Hf3ZrSeS3Te4 (Cm)

Hf3ZrSeS3Te4 was derived from Hf3ZrSe4Te4 (Cm; itself made from HfSe2 by substitution) by replacing 75% of the Se by S in an ordered pattern.

How was it computed?
VASP relaxed the cell in PBE+D3(BJ), with PBE PAW potentials (S, Se, Zr_sv, Te, Hf_pv), a 450 eV cutoff, Gaussian smearing of 0.1 eV.

Computing times, on virtual CPUs of a shared server
Method | k-points | One run
PBE+D3(BJ) (VASP) | 8×5×8 | 2.9 min on 8 CPUs
One run is the wall time to compute the 12-atom cell from scratch, at fixed geometry with those k-points, plus any analysis of its bands, orbitals and charges, which differs between methods.

The density of states is a broadened average over interpolated bands, and can be 20% or more from the value at the Fermi level itself. The formation energy's elemental references include the S8 molecule.

What does the calculation predict?
Property | PBE+D3(BJ)
Formation energy (eV/atom) | −1.199
Volume per atom (Å³) | 25.79
Density of states within 0.4 eV of E_F (states/eV per atom) | 0.21

It has no band gap in PBE+D3(BJ), and the states at the Fermi level are mainly Hf d, Te p and Zr d.

Where are the atoms?
The crystal is monoclinic (Cm). Its primitive cell in extended XYZ format, in Å:
12
Lattice="0 3.7306 0 -1.6945 0 6.2689 13.2779 -1.8653 -0.164" pbc="T T T"
Se 10.171 0 4.484
S 7.28 1.865 2.968
S 11.243 1.865 1.517
S 5.223 1.865 0.138
Zr 11.344 1.865 5.999
Te 8.65 0 -0.043
Te 1.369 1.865 1.406
Te 0.527 0 4.603
Te 3.877 0 3.16
Hf 12.267 0 2.858
Hf 6.266 0 1.549
Hf 5.408 1.865 4.692